Relaxed structures: PbZnO2

Superlattices of PbZnO2 and GeZnO2 were built with (001) interfaces. Each has n planes of Pb and then n of Ge, and n was varied. Each stands free: its atoms and lattice relaxed, so the two kinds of layer share one in-plane lattice. The two pure crystals are given unstrained, in the same structure.

PbGeZn2O4 (P4mm), 2 + 2 superlattice, unstable to distortion according to a learned potential, relaxed in rev-vdW-DF2 (VASP):
{"group": "P4mm", "cell": {"a": 3.912, "c": 16.769}, "sites": [["Ge", "1b", 0.5, 0.5, 0.202], ["Ge", "1b", 0.5, 0.5, 0.4368], ["O", "2c", 0, 0.5, 0.0261], ["O", "2c", 0, 0.5, 0.2579], ["O", "2c", 0, 0.5, 0.4928], ["O", "2c", 0, 0.5, 0.7616], ["Pb", "1b", 0.5, 0.5, 0.6867], ["Pb", "1b", 0.5, 0.5, 0.9514], ["Zn", "1a", 0, 0, 0.0539], ["Zn", "1a", 0, 0, 0.2843], ["Zn", "1a", 0, 0, 0.5189], ["Zn", "1a", 0, 0, 0.7892]]}
